Relaxed structures: Pt4GeSi

In Pt4GeSi, every Pt atom was replaced by Co, Ni or Pd. Each began in the structure of Pt4GeSi, and the atoms and the lattice relaxed within its symmetry.

Pt4GeSi (P4/mmm), relaxed in PBEsol (GPAW):
{"group": "P4/mmm", "cell": {"a": 3.945, "c": 6.141}, "sites": [["Ge", "1a", 0, 0, 0], ["Pt", "4i", 0, 0.5, 0.2601], ["Si", "1d", 0.5, 0.5, 0.5]]}

Pt4GeSi (P4/mmm), relaxed in SCAN (VASP):
{"group": "P4/mmm", "cell": {"a": 3.895, "c": 6.148}, "sites": [["Ge", "1a", 0, 0, 0], ["Pt", "4i", 0, 0.5, 0.2615], ["Si", "1d", 0.5, 0.5, 0.5]]}

Co4GeSi (P4/mmm), spin-polarized, relaxed in r2SCAN (VASP):
{"group": "P4/mmm", "cell": {"a": 3.762, "c": 5.307}, "sites": [["Co", "4i", 0, 0.5, 0.2624], ["Ge", "1a", 0, 0, 0], ["Si", "1d", 0.5, 0.5, 0.5]]}

Co4GeSi (P4/mmm), spin-polarized, relaxed in PBEsol (GPAW):
{"group": "P4/mmm", "cell": {"a": 3.736, "c": 5.329}, "sites": [["Co", "4i", 0, 0.5, 0.2597], ["Ge", "1a", 0, 0, 0], ["Si", "1d", 0.5, 0.5, 0.5]]}

Ni4GeSi (P4/mmm), relaxed in r2SCAN (VASP):
{"group": "P4/mmm", "cell": {"a": 3.656, "c": 5.687}, "sites": [["Ge", "1a", 0, 0, 0], ["Ni", "4i", 0, 0.5, 0.2614], ["Si", "1d", 0.5, 0.5, 0.5]]}

Ni4GeSi (P4/mmm), relaxed in PBEsol (GPAW):
{"group": "P4/mmm", "cell": {"a": 3.631, "c": 5.746}, "sites": [["Ge", "1a", 0, 0, 0], ["Ni", "4i", 0, 0.5, 0.2613], ["Si", "1d", 0.5, 0.5, 0.5]]}

Pd4GeSi (P4/mmm), relaxed in SCAN (VASP):
{"group": "P4/mmm", "cell": {"a": 3.939, "c": 6.04}, "sites": [["Ge", "1a", 0, 0, 0], ["Pd", "4i", 0, 0.5, 0.2609], ["Si", "1d", 0.5, 0.5, 0.5]]}

Co4GeSi (P4/mmm), held on the lattice of Pt4GeSi, spin-polarized, relaxed in r2SCAN (VASP):
{"group": "P4/mmm", "cell": {"a": 3.959, "c": 6.146}, "sites": [["Co", "4i", 0, 0.5, 0.2627], ["Ge", "1a", 0, 0, 0], ["Si", "1d", 0.5, 0.5, 0.5]]}

Co4GeSi (P4/mmm), held on the lattice of Pt4GeSi, spin-polarized, relaxed in PBEsol (GPAW):
{"group": "P4/mmm", "cell": {"a": 3.945, "c": 6.141}, "sites": [["Co", "4i", 0, 0.5, 0.2736], ["Ge", "1a", 0, 0, 0], ["Si", "1d", 0.5, 0.5, 0.5]]}
